Relaxed structures: Sc2Ga3AlN6

Films of Sc2Ga3AlN6 with (100) faces were cut to different thicknesses. Each has the bulk's composition, and bare surfaces. Indices refer to the conventional cell of the ordered crystal (C2/m). The in-plane lattice was held at the bulk's, and all atoms relaxed.

Sc2Ga3AlN6 (C2/m), relaxed in HSE06:
{"group": "C2/m", "cell": {"a": 10.018, "b": 3.046, "c": 8.523, "beta": 114.94}, "sites": [["Al", "2b", 0, 0.5, 0], ["Ga", "2d", 0, 0.5, 0.5], ["Ga", "4i", 0.1611, 0, 0.3325], ["N", "4i", 0.0044, 0.5, 0.2475], ["N", "4i", 0.1572, 0, 0.0828], ["N", "4i", 0.1623, 0, 0.5718], ["Sc", "4i", 0.1669, 0, 0.8275]]}

Sc2Ga3AlN6 (C2/m), relaxed in PBEsol:
{"group": "C2/m", "cell": {"a": 10.011, "b": 3.049, "c": 8.524, "beta": 114.89}, "sites": [["Al", "2b", 0, 0.5, 0], ["Ga", "2d", 0, 0.5, 0.5], ["Ga", "4i", 0.161, 0, 0.3319], ["N", "4i", 0.0041, 0.5, 0.2465], ["N", "4i", 0.1576, 0, 0.0822], ["N", "4i", 0.1622, 0, 0.5714], ["Sc", "4i", 0.1671, 0, 0.8275]]}

Sc2Ga3AlN6 (C2/m), relaxed in r2SCAN+SOC:
{"group": "C2/m", "cell": {"a": 10.042, "b": 3.053, "c": 8.539, "beta": 114.93}, "sites": [["Al", "2b", 0, 0.5, 0], ["Ga", "2d", 0, 0.5, 0.5], ["Ga", "4i", 0.1609, 0, 0.3323], ["N", "4i", 0.0047, 0.5, 0.2472], ["N", "4i", 0.1568, 0, 0.0827], ["N", "4i", 0.1621, 0, 0.5712], ["Sc", "4i", 0.1671, 0, 0.8274]]}

The (100) surface of Sc2Ga3AlN6 (C2/m), 4.5 Å film, relaxed in HSE06:
12
Lattice="8.5237 0 0 0 3.0459 0 0 0 16.0369" pbc="T T F"
Sc 0.129 1.523 6.479
N 2.256 1.523 6.619
N 6.155 1.523 6.625
Ga 4.22 1.523 6.687
N 0.085 0 7.798
Al 2.107 0 8.018
Ga 6.369 0 8.018
N 4.129 0 8.239
N 1.957 1.523 9.418
N 6.582 1.523 9.412
Ga 8.517 1.523 9.35
Sc 4.085 1.523 9.558

The (100) surface of Sc2Ga3AlN6 (C2/m), 4.5 Å film, relaxed in PBEsol:
12
Lattice="8.525 0 0 0 3.0489 0 0 0 16.0369" pbc="T T F"
Sc 0.121 1.524 6.482
N 2.246 1.524 6.62
N 6.164 1.524 6.624
Ga 4.219 1.524 6.676
N 0.082 0 7.807
Al 2.107 0 8.018
Ga 6.37 0 8.018
N 4.132 0 8.23
N 1.968 1.524 9.417
N 6.575 1.524 9.413
Ga 8.52 1.524 9.361
Sc 4.093 1.524 9.555

The (100) surface of Sc2Ga3AlN6 (C2/m), 4.5 Å film, relaxed in r2SCAN:
12
Lattice="8.5388 0 0 0 3.0529 0 0 0 16.0369" pbc="T T F"
Sc 0.117 1.526 6.472
N 2.26 1.526 6.628
N 6.166 1.526 6.629
Ga 4.225 1.526 6.679
N 0.083 0 7.802
Al 2.111 0 8.018
Ga 6.38 0 8.018
N 4.138 0 8.235
N 1.961 1.526 9.409
N 6.594 1.526 9.408
Ga 8.535 1.526 9.358
Sc 4.104 1.526 9.565

The (100) surface of Sc2Ga3AlN6 (C2/m), 4.5 Å film, relaxed in r2SCAN+SOC:
12
Lattice="8.5387 0 0 0 3.0529 0 0 0 16.0369" pbc="T T F"
Sc 0.117 1.526 6.472
N 2.26 1.526 6.628
N 6.166 1.526 6.629
Ga 4.225 1.526 6.679
N 0.083 0 7.802
Al 2.111 0 8.018
Ga 6.38 0 8.018
N 4.138 0 8.235
N 1.961 1.526 9.409
N 6.593 1.526 9.408
Ga 8.535 1.526 9.357
Sc 4.104 1.526 9.565

The (100) surface of Sc2Ga3AlN6 (C2/m), 9.1 Å film, relaxed in HSE06:
24
Lattice="8.5237 0 0 0 3.0459 0 0 0 20.5787" pbc="T T F"
Sc 0.048 1.523 6.592
N 2.159 1.523 6.635
N 6.229 1.523 6.553
Ga 4.171 1.523 6.712
Ga 6.341 0 7.79
Al 2.126 0 7.937
N 8.515 0 7.93
N 4.172 0 8.008
N 2.031 1.523 9.448
N 6.448 1.523 9.543
Sc 4.308 1.523 9.592
Ga 8.453 1.523 9.601
Sc 2.012 0 10.986
Ga 6.391 0 10.978
N 8.396 0 11.036
N 4.29 0 11.13
N 2.148 1.523 12.571
Al 4.195 1.523 12.642
N 6.33 1.523 12.648
Ga 8.503 1.523 12.789
Ga 2.149 0 13.866
N 4.162 0 13.944
N 0.092 0 14.026
Sc 6.273 0 13.987

The (100) surface of Sc2Ga3AlN6 (C2/m), 9.1 Å film, relaxed in PBEsol:
24
Lattice="8.525 0 0 0 3.0489 0 0 0 20.5787" pbc="T T F"
Sc 0.039 1.524 6.6
N 2.15 1.524 6.638
N 6.246 1.524 6.553
Ga 4.174 1.524 6.704
Ga 6.343 0 7.805
N 0.001 0 7.949
Al 2.125 0 7.942
N 4.173 0 8.01
N 2.042 1.524 9.452
N 6.452 1.524 9.535
Sc 4.307 1.524 9.59
Ga 8.462 1.524 9.596
Sc 2.014 0 10.989
Ga 6.385 0 10.982
N 8.395 0 11.043
N 4.28 0 11.126
N 2.149 1.524 12.569
Al 4.197 1.524 12.636
N 6.32 1.524 12.63
Ga 8.503 1.524 12.774
Ga 2.148 0 13.874
N 4.172 0 13.941
N 0.076 0 14.025
Sc 6.282 0 13.978

The (100) surface of Sc2Ga3AlN6 (C2/m), 9.1 Å film, relaxed in r2SCAN:
24
Lattice="8.5388 0 0 0 3.0529 0 0 0 20.5787" pbc="T T F"
N 6.242 1.526 6.55
Sc 0.038 1.526 6.582
N 2.159 1.526 6.636
Ga 4.177 1.526 6.7
Ga 6.349 0 7.788
Al 2.13 0 7.929
N 8.532 0 7.933
N 4.178 0 7.999
N 2.034 1.526 9.444
N 6.463 1.526 9.54
Sc 4.316 1.526 9.591
Ga 8.47 1.526 9.598
Sc 2.015 0 10.988
Ga 6.401 0 10.981
N 8.408 0 11.038
N 4.298 0 11.135
N 2.154 1.526 12.58
Al 4.202 1.526 12.649
N 6.339 1.526 12.646
Ga 8.522 1.526 12.791
Ga 2.155 0 13.878
N 4.172 0 13.942
N 0.089 0 14.029
Sc 6.294 0 13.997

The (100) surface of Sc2Ga3AlN6 (C2/m), 9.1 Å film, relaxed in r2SCAN+SOC:
24
Lattice="8.5387 0 0 0 3.0529 0 0 0 20.5787" pbc="T T F"
Sc 0.038 1.526 6.582
N 2.159 1.526 6.636
N 6.242 1.526 6.55
Ga 4.177 1.526 6.7
Ga 6.349 0 7.788
Al 2.13 0 7.93
N 8.531 0 7.933
N 4.178 0 7.999
N 2.034 1.526 9.444
N 6.463 1.526 9.541
Sc 4.316 1.526 9.591
Ga 8.47 1.526 9.598
Sc 2.015 0 10.988
Ga 6.401 0 10.98
N 8.408 0 11.038
N 4.298 0 11.135
N 2.154 1.526 12.58
Al 4.202 1.526 12.649
N 6.339 1.526 12.646
Ga 8.522 1.526 12.791
Ga 2.155 0 13.878
N 4.172 0 13.942
N 0.09 0 14.029
Sc 6.293 0 13.997

The (100) surface of Sc2Ga3AlN6 (C2/m), 13.6 Å film, relaxed in HSE06:
36
Lattice="8.5237 0 0 0 3.0459 0 0 0 25.1204" pbc="T T F"
Sc 0.046 1.523 6.588
N 2.156 1.523 6.636
N 6.229 1.523 6.562
Ga 4.172 1.523 6.708
Ga 6.338 0 7.821
N -0.001 0 7.938
Al 2.123 0 7.952
N 4.162 0 8.015
N 2.015 1.523 9.455
N 6.455 1.523 9.523
Sc 4.313 1.523 9.574
Ga 8.456 1.523 9.552
Sc 2.042 0 11.036
N 4.247 0 11.139
Ga 6.374 0 11.066
N 8.409 0 11.074
N 6.319 1.523 12.516
N 2.109 1.523 12.605
Al 4.214 1.523 12.56
Ga 8.476 1.523 12.56
N 0.019 0 14.046
N 4.18 0 13.982
Ga 2.053 0 14.054
Sc 6.385 0 14.084
Sc 4.114 1.523 15.546
N 1.972 1.523 15.597
Ga 8.495 1.523 15.568
N 6.412 1.523 15.665
N 4.265 0 17.105
Al 6.304 0 17.168
N 8.428 0 17.183
Ga 2.089 0 17.299
Ga 4.255 1.523 18.413
N 6.271 1.523 18.484
Sc 8.381 1.523 18.532
N 2.198 1.523 18.558

The (100) surface of Sc2Ga3AlN6 (C2/m), 13.6 Å film, relaxed in PBEsol:
36
Lattice="8.525 0 0 0 3.0489 0 0 0 25.1204" pbc="T T F"
Sc 0.04 1.524 6.595
N 2.151 1.524 6.64
N 6.248 1.524 6.562
Ga 4.177 1.524 6.7
Ga 6.343 0 7.833
N 0.011 0 7.952
Al 2.125 0 7.957
N 4.166 0 8.018
N 2.029 1.524 9.46
N 6.46 1.524 9.518
Sc 4.315 1.524 9.573
Ga 8.465 1.524 9.551
Sc 2.044 0 11.035
N 4.243 0 11.136
Ga 6.37 0 11.069
N 8.408 0 11.077
N 6.31 1.524 12.517
N 2.118 1.524 12.603
Al 4.214 1.524 12.56
Ga 8.477 1.524 12.56
N 0.021 0 14.043
N 4.186 0 13.985
Ga 2.059 0 14.052
Sc 6.384 0 14.086
Sc 4.113 1.524 15.547
N 1.968 1.524 15.602
Ga 8.488 1.524 15.569
N 6.4 1.524 15.66
N 4.263 0 17.102
Al 6.304 0 17.164
N 8.418 0 17.168
Ga 2.086 0 17.288
Ga 4.252 1.524 18.421
N 6.277 1.524 18.481
Sc 8.389 1.524 18.525
N 2.181 1.524 18.559

The (100) surface of Sc2Ga3AlN6 (C2/m), 13.6 Å film, relaxed in r2SCAN:
36
Lattice="8.5388 0 0 0 3.0529 0 0 0 25.1204" pbc="T T F"
Sc 0.036 1.526 6.572
N 2.157 1.526 6.632
N 6.243 1.526 6.554
Ga 4.178 1.526 6.689
Ga 6.346 0 7.814
N 0.002 0 7.934
Al 2.126 0 7.938
N 4.168 0 8.001
N 2.018 1.526 9.445
N 6.47 1.526 9.514
Ga 8.473 1.526 9.544
Sc 4.322 1.526 9.566
Sc 2.044 0 11.03
N 4.255 0 11.139
Ga 6.384 0 11.065
N 8.419 0 11.072
N 6.326 1.526 12.513
N 2.116 1.526 12.608
Al 4.221 1.526 12.56
Ga 8.491 1.526 12.56
N 0.023 0 14.048
N 4.187 0 13.982
Ga 2.059 0 14.055
Sc 6.398 0 14.09
N 1.973 1.526 15.607
Sc 4.121 1.526 15.554
Ga 8.509 1.526 15.577
N 6.424 1.526 15.675
N 4.274 0 17.119
Al 6.316 0 17.182
N 8.441 0 17.187
Ga 2.096 0 17.307
Ga 4.264 1.526 18.431
N 6.285 1.526 18.488
Sc 8.407 1.526 18.548
N 2.2 1.526 18.567

The (100) surface of Sc2Ga3AlN6 (C2/m), 13.6 Å film, relaxed in r2SCAN+SOC:
36
Lattice="8.5387 0 0 0 3.0529 0 0 0 25.1204" pbc="T T F"
Sc 0.036 1.526 6.572
N 2.157 1.526 6.633
N 6.242 1.526 6.554
Ga 4.178 1.526 6.69
Ga 6.346 0 7.814
N 0.001 0 7.934
Al 2.126 0 7.939
N 4.168 0 8.001
N 2.018 1.526 9.445
N 6.47 1.526 9.514
Ga 8.473 1.526 9.544
Sc 4.322 1.526 9.567
Sc 2.044 0 11.031
N 4.255 0 11.139
Ga 6.384 0 11.065
N 8.419 0 11.072
N 6.326 1.526 12.513
N 2.116 1.526 12.608
Al 4.221 1.526 12.56
Ga 8.491 1.526 12.56
N 0.023 0 14.048
N 4.187 0 13.982
Ga 2.059 0 14.055
Sc 6.398 0 14.09
N 1.973 1.526 15.606
Sc 4.12 1.526 15.554
Ga 8.508 1.526 15.577
N 6.424 1.526 15.675
N 4.274 0 17.119
Al 6.316 0 17.182
N 8.441 0 17.187
Ga 2.096 0 17.307
Ga 4.265 1.526 18.431
N 6.285 1.526 18.488
Sc 8.407 1.526 18.548
N 2.2 1.526 18.566
